Crystal record: Pb6SiSe8 (F-43m)

This crystal was built from Sn6SiO8 (F-43m) by replacing Sn by Pb, then replacing O by Se.

How was it computed?
We optimised the atoms and lattice with plane-wave HSE06 in VASP, keeping the symmetry. For comparison we relaxed it with r2SCAN (VASP) and the machine-learned potential MACE-MPA-0.

Computing times, on virtual CPUs of a shared Intel Xeon server
Method | k-points | One run
HSE06 (VASP) | 2×2×2 | 9 min on 16 CPUs
r2SCAN (VASP) | 3×3×3 | 5.6 min on 6 CPUs
mBJ (VASP) | 3×3×3 | 5.7 min on 4 CPUs
HSE12 (VASP) | 2×2×2 | 6 min on 16 CPUs
MACE-MPA-0 | n/a | under 1 s on 1 CPU
One run is the wall time to compute the 15-atom cell from scratch, at fixed geometry with those k-points, plus any analysis of its bands, orbitals and charges, which differs between methods. Semilocal runs correct the energies, forces and stresses of HSE06 (VASP) for a coarse k-mesh, and a single run's time leaves them out.

A machine-learned potential finds that this structure, once disturbed, distorts and gains at least 52 meV per atom. Spin-orbit coupling is left out of the properties listed below, though the crystal holds Pb. The HSE06 k-mesh is coarse, which can put its gap about 0.05 eV off.

Where are the atoms?
The crystal is cubic (F-43m). Its primitive cell in POSCAR format:
Pb6SiSe8
1.0
0 6.6947 6.6947
6.6947 0 6.6947
6.6947 6.6947 0
Se Si Pb
8 1 6
Direct
0.1523 0.1523 0.1523
0.5431 0.1523 0.1523
0.1523 0.1523 0.5431
0.1523 0.5431 0.1523
0.8821 0.8821 0.8821
0.3537 0.8821 0.8821
0.8821 0.8821 0.3537
0.8821 0.3537 0.8821
0.25 0.25 0.25
0.761 0.239 0.239
0.761 0.239 0.761
0.239 0.761 0.761
0.239 0.761 0.239
0.761 0.761 0.239
0.239 0.239 0.761

What is known of its stability?
At 0 K, MACE-MPA-0 finds it unstable, with imaginary vibration at the zone centre (down to 26i cm⁻¹).

What does the calculation predict?
Method | Band gap (eV) | Formation energy (eV/atom) | Volume per atom (Å³) | Bulk modulus (GPa)
HSE06 | 2.46 | −0.437 | 40.01 | n/a
r2SCAN | 2.04 | −0.466 | 39.33 | n/a
MACE-MPA-0 | n/a | −0.376 | 40.00 | 12

In HSE06 the valence edge is mainly Se p; the conduction edge is mainly Pb p.